Relaxed structures: SnSi5C4Ge2

One point defect at a time was put into SnSi5C4Ge2: C vacancy (site 1 of 4); Si vacancy (site 5 of 5); Ge-on-Sn antisite. The perfect cell has 48 atoms. Its lattice was held, and the atoms relaxed.

A neutral C vacancy (site 1 of 4) in SnSi5C4Ge2 (Pmm2), 48-atom cell, relaxed in r2SCAN:
47
Lattice="6.7881 0 0 3.3941 -6.8483 0 -3.3941 0 -14.7664" pbc="T T T"
Ge 3.437 -6.742 -14.651
Ge 0.031 -3.718 -14.509
Ge 3.325 -3.191 -14.474
Si 0.225 -1.739 -13.173
Ge 3.122 -1.105 -13.194
Si -0.067 -5.432 -12.877
Si 3.345 -5.064 -12.938
Si -1.73 -1.678 -12.064
C 5.017 -5.202 -11.87
C 1.651 -5.066 -11.883
C 1.621 -1.642 -11.877
Si 1.653 -3.371 -10.907
Si 4.997 -6.839 -10.839
Si 1.688 -6.653 -10.767
Si 5.035 -3.582 -10.819
C 3.364 -6.776 -9.772
C 6.722 -6.786 -9.825
C -0.029 -3.422 -9.847
C 3.327 -3.429 -9.84
Si -0.055 -1.69 -8.869
Si 3.358 -1.687 -8.88
Si 3.348 -5.091 -8.807
Si 6.745 -5.098 -8.824
C 1.652 -5.109 -7.856
C 5.051 -5.078 -7.857
C 1.654 -1.687 -7.91
C 5.048 -1.69 -7.906
Sn 5.048 -6.823 -6.584
Sn 8.459 -6.836 -6.58
Sn 1.663 -3.38 -6.564
Sn 5.059 -3.374 -6.553
C 3.358 -6.828 -5.217
C 6.759 -6.83 -5.248
C 3.363 -3.361 -5.208
C 6.758 -3.394 -5.206
Si 3.356 -5.083 -4.266
Si 6.774 -5.136 -4.287
Si -0.033 -1.696 -4.226
Si 3.367 -1.648 -4.244
Ge 5.084 -5.235 -2.739
Ge 8.446 -5.161 -2.692
Ge 1.684 -1.602 -2.645
Ge 5.048 -1.595 -2.636
Si 5.088 -3.474 -1.316
Si 1.672 -3.394 -1.215
Si 4.671 -6.792 -1.069
Si 8.922 -6.768 -1.097

A neutral C vacancy (site 1 of 4) in SnSi5C4Ge2 (Pmm2), 48-atom cell, relaxed in PBEsol:
47
Lattice="6.7525 0 0 3.3762 -6.7367 0 -3.3762 0 -14.9412" pbc="T T T"
Ge 3.415 -6.617 -14.814
Ge 0.065 -3.719 -14.702
Ge 3.327 -3.132 -14.625
Ge 3.087 -1.058 -13.355
Si 0.242 -1.736 -13.342
Si 3.327 -4.981 -13.059
Si -0.067 -5.34 -12.992
Si -1.722 -1.661 -12.238
C 4.988 -5.115 -12.003
C 1.641 -4.977 -12.02
C 1.613 -1.621 -12.024
Si 4.971 -6.736 -10.968
Si 1.646 -3.309 -11.034
Si 1.677 -6.552 -10.897
Si 5.006 -3.519 -10.937
C 6.685 -6.682 -9.952
C -0.028 -3.361 -9.97
C 3.307 -3.368 -9.959
C 3.344 -6.67 -9.896
Si -0.056 -1.665 -8.978
Si 3.338 -1.66 -8.988
Si 3.328 -5.006 -8.917
Si 6.709 -5.014 -8.937
C 1.641 -5.023 -7.959
C 5.023 -4.994 -7.962
C 1.643 -1.66 -8.01
C 5.019 -1.665 -8.008
Sn 5.018 -6.712 -6.669
Sn 8.416 -6.725 -6.668
Sn 1.65 -3.323 -6.641
Sn 5.029 -3.318 -6.634
C 3.337 -6.713 -5.288
C 6.724 -6.719 -5.33
C 3.344 -3.309 -5.273
C 6.716 -3.331 -5.27
Si 6.736 -5.055 -4.368
Si 3.33 -5.005 -4.328
Si -0.042 -1.656 -4.282
Si 3.352 -1.615 -4.314
Ge 5.059 -5.211 -2.779
Ge 8.386 -5.093 -2.729
Ge 1.678 -1.534 -2.67
Ge 5.013 -1.532 -2.647
Si 5.107 -3.442 -1.348
Si 1.679 -3.336 -1.227
Si 4.604 -6.669 -0.988
Si 8.898 -6.626 -1.036

A neutral Si vacancy (site 5 of 5) in SnSi5C4Ge2 (Pmm2), 48-atom cell, relaxed in r2SCAN:
47
Lattice="6.7881 0 0 3.3941 -6.8483 0 -3.3941 0 -14.7664" pbc="T T T"
Ge 6.783 -6.813 -14.544
Ge 3.389 -3.663 -14.385
Ge -0.005 -3.146 -14.411
Si -0.005 -5.057 -12.923
Si 3.389 -1.718 -12.914
Ge -0.005 -1.217 -12.926
Si 3.389 -5.468 -12.841
C 1.678 -5.127 -11.861
C 5.101 -5.127 -11.861
C -1.762 -1.647 -11.839
C 1.753 -1.647 -11.839
Si 1.696 -3.38 -10.895
Si 5.083 -3.38 -10.895
Si 1.647 -6.815 -10.835
Si 5.131 -6.815 -10.835
C 3.389 -6.812 -9.86
C -0.005 -3.384 -9.882
C 3.389 -3.39 -9.873
C 6.783 -6.801 -9.808
Si 3.389 -5.093 -8.867
Si 6.783 -5.083 -8.856
Si -0.005 -1.679 -8.871
Si 3.389 -1.684 -8.858
C 1.692 -5.088 -7.882
C 5.086 -5.088 -7.882
C 1.692 -1.681 -7.886
C 5.087 -1.681 -7.886
Sn 5.095 -6.81 -6.567
Sn 8.471 -6.81 -6.567
Sn 1.693 -3.384 -6.548
Sn 5.086 -3.384 -6.548
C 3.389 -6.809 -5.218
C 6.783 -6.813 -5.187
C 3.389 -3.399 -5.183
C 6.783 -3.37 -5.184
Si 3.389 -5.125 -4.229
Si 6.783 -5.08 -4.207
Si 3.389 -1.694 -4.201
Si -0.005 -1.643 -4.225
Ge 5.069 -5.181 -2.626
Ge 8.497 -5.181 -2.626
Ge 1.674 -1.595 -2.617
Ge 5.105 -1.595 -2.617
Si 1.682 -3.393 -1.184
Si 5.096 -3.393 -1.184
Si 5.502 -6.806 -1.02
Si 8.065 -6.806 -1.02

A neutral Si vacancy (site 5 of 5) in SnSi5C4Ge2 (Pmm2), 48-atom cell, relaxed in PBEsol:
47
Lattice="6.7525 0 0 3.3762 -6.7367 0 -3.3762 0 -14.9412" pbc="T T T"
Ge 6.748 -6.704 -14.709
Ge 3.372 -3.638 -14.559
Ge -0.005 -3.072 -14.586
Si -0.005 -4.968 -13.061
Si 3.372 -1.702 -13.056
Ge -0.005 -1.189 -13.059
Si 3.372 -5.392 -12.971
C 1.668 -5.038 -12.003
C 5.075 -5.038 -12.003
C -1.751 -1.625 -11.984
C 1.742 -1.625 -11.984
Si 1.64 -6.703 -10.963
Si 5.103 -6.703 -10.963
Si 1.686 -3.327 -11.021
Si 5.057 -3.327 -11.021
C 3.372 -6.701 -9.984
C -0.005 -3.33 -10.003
C 3.372 -3.335 -9.995
C 6.748 -6.691 -9.928
Si 3.372 -5.01 -8.976
Si 6.748 -4.997 -8.964
Si -0.005 -1.653 -8.98
Si 3.372 -1.661 -8.967
C 1.684 -5.003 -7.984
C 5.059 -5.003 -7.984
C 1.683 -1.656 -7.988
C 5.06 -1.656 -7.988
Sn 5.071 -6.699 -6.653
Sn 8.424 -6.699 -6.653
Sn 1.684 -3.329 -6.626
Sn 5.059 -3.329 -6.626
C 3.372 -6.698 -5.302
C 6.748 -6.702 -5.258
C 3.372 -3.338 -5.248
C 6.748 -3.32 -5.249
Si 3.372 -5.046 -4.306
Si 6.748 -5.005 -4.268
Si 3.372 -1.658 -4.261
Si -0.005 -1.611 -4.303
Ge 5.036 -5.131 -2.657
Ge 8.459 -5.131 -2.657
Ge 1.657 -1.528 -2.645
Ge 5.086 -1.528 -2.645
Si 1.671 -3.336 -1.208
Si 5.072 -3.336 -1.208
Si 5.507 -6.69 -0.952
Si 7.989 -6.69 -0.952

A neutral Ge-on-Sn antisite in SnSi5C4Ge2 (Pmm2), 48-atom cell, relaxed in r2SCAN:
{"group": "Fmm2", "cell": {"a": 6.788, "b": 13.697, "c": 29.533}, "sites": [["C", "8b", 0.25, 0.25, 0.0751], ["C", "8b", 0.25, 0.25, 0.419], ["C", "8c", 0, 0.1175, 0.9873], ["C", "8c", 0, 0.1253, 0.4848], ["C", "8c", 0, 0.1253, 0.3501], ["C", "8c", 0, 0.126, 0.8501], ["C", "8d", 0.2335, 0, 0.0717], ["C", "8d", 0.2497, 0, 0.4177], ["Ge", "4a", 0, 0, 0.0287], ["Ge", "8b", 0.25, 0.25, 0.2626], ["Ge", "8c", 0, 0.1224, 0.659], ["Ge", "8c", 0, 0.1251, 0.1613], ["Ge", "8d", 0.2491, 0, 0.7637], ["Si", "4a", 0, 0, 0.212], ["Si", "4a", 0, 0, 0.3837], ["Si", "4a", 0, 0, 0.7114], ["Si", "4a", 0, 0, 0.8837], ["Si", "8c", 0, 0.2475, 0.7104], ["Si", "8c", 0, 0.2494, 0.3846], ["Si", "16e", 0.245, 0.124, 0.1066], ["Si", "16e", 0.2496, 0.1233, 0.9525], ["Si", "16e", 0.2497, 0.1258, 0.3153], ["Sn", "4a", 0, 0, 0.5295], ["Sn", "8c", 0, 0.2483, 0.0292]]}

A neutral Ge-on-Sn antisite in SnSi5C4Ge2 (Pmm2), 48-atom cell, relaxed in PBEsol:
{"group": "Fmm2", "cell": {"a": 6.752, "b": 13.473, "c": 29.882}, "sites": [["C", "8b", 0.25, 0.25, 0.0807], ["C", "8b", 0.25, 0.25, 0.4255], ["C", "8c", 0, 0.1176, 0.5131], ["C", "8c", 0, 0.1252, 0.0155], ["C", "8c", 0, 0.1254, 0.1494], ["C", "8c", 0, 0.1261, 0.6494], ["C", "8d", 0.2323, 0, 0.4291], ["C", "8d", 0.2498, 0, 0.0821], ["Ge", "4a", 0, 0, 0.472], ["Ge", "8b", 0.25, 0.25, 0.2377], ["Ge", "8c", 0, 0.1211, 0.8422], ["Ge", "8c", 0, 0.1254, 0.3392], ["Ge", "8d", 0.2493, 0, 0.7361], ["Si", "4a", 0, 0, 0.1157], ["Si", "4a", 0, 0, 0.2876], ["Si", "4a", 0, 0, 0.6158], ["Si", "4a", 0, 0, 0.7881], ["Si", "8c", 0, 0.246, 0.7896], ["Si", "8c", 0, 0.2494, 0.1148], ["Si", "16e", 0.2437, 0.1236, 0.3948], ["Si", "16e", 0.2494, 0.1235, 0.5473], ["Si", "16e", 0.2497, 0.1263, 0.1827], ["Sn", "4a", 0, 0, 0.9707], ["Sn", "8c", 0, 0.2484, 0.4711]]}
